Computed properties of K2GeH6 (P-3m1)

K2GeH6 was built from K2SiH6 (P-3m1) by replacing Si by Ge.

Method
Our DFT code relaxed the cell in r2SCAN, with our DFT code's soft PAW datasets, plane waves to 500 eV, Gaussian smearing of 0.02 eV. That geometry also served for the hybrid HSE06 (our DFT code). A copy was also relaxed with PBEsol (our DFT code).

Computing times, on virtual CPUs of a shared AMD EPYC server
Method | k-points | One run
r2SCAN (our DFT code) | 5×5×5 | 17 s on 1 CPU
PBEsol (our DFT code) | 5×5×5 | 11 s on 1 CPU
rMS-RPBEl (VASP) | 5×5×5 | not given
DD-RSH-CAM (VASP) | 3×3×3 | not given
HSE06 (our DFT code) | 3×3×3 | 15 s on 1 CPU
RPA@r2SCAN (VASP) | n/a | not given
One run is the wall time to compute the 9-atom cell from scratch, at fixed geometry with those k-points, plus any analysis of its bands, orbitals and charges, which differs between methods. One run of DD-RSH-CAM (VASP) leaves out the run for its permittivity. The RPA's time for a cell covers about twenty starts of its program, on the primitive cell and several k-meshes, which count as one run.

Properties
Property | r2SCAN | HSE06 | PBEsol
Band gap (eV) | 1.08 | 1.60 | 0.38
Formation energy (eV/atom) | −0.072 | n/a | −0.051
Volume per atom (Å³) | 12.75 | n/a | 12.33
Mean static permittivity | 7.6 | n/a | n/a
Bulk modulus (GPa) | n/a | n/a | 21
Harmonic-mean electron mass (m_e) | 0.408 | n/a | 0.390

In r2SCAN the gap is indirect; the valence edge is mainly H s. The hybrid DD-RSH-CAM in the program VASP disagrees on the band gap, giving 2.93 eV. rMS-RPBEl in the program VASP disagrees on the volume per atom, giving 15.08 Å³. The cohesive energies that follow leave out zero-point motion and spin-orbit coupling. Auxiliary-field quantum Monte Carlo (AFQMC, in our DFT code with VASP) gives a cohesive energy of 2.24 ± 0.05 eV/atom at the r2SCAN geometry, while PBEsol gives 2.26, r2SCAN gives 2.25, Hartree-Fock gives 1.49 and the RPA on Hartree-Fock's orbitals gives 2.07.

Stability
At 0 K, r2SCAN finds no imaginary vibration at the zone centre. The RPA's numerical error is about 5 meV per atom in a crystal with a clear gap and 15 in one without, or at times three times that, so it doesn't resolve smaller differences. In RPA@r2SCAN (VASP), at the r2SCAN geometry, this crystal's formation energy from the elements is −0.036 eV/atom.

Structure
The crystal is trigonal (P-3m1). Its primitive cell in extended XYZ format, in Å:
9
Lattice="5.4294 0 0 -2.7147 4.702 0 0 0 4.4953" pbc="T T T"
H 1.202 0.694 3.54
H 1.512 4.008 0.956
H 4.227 0.694 3.54
H -1.512 4.008 0.956
H 2.715 3.314 3.54
H 0 1.388 0.956
Ge 0 0 0
K 2.715 1.567 1.205
K 0 3.135 3.29

Ge has 6 H at 1.69 Å.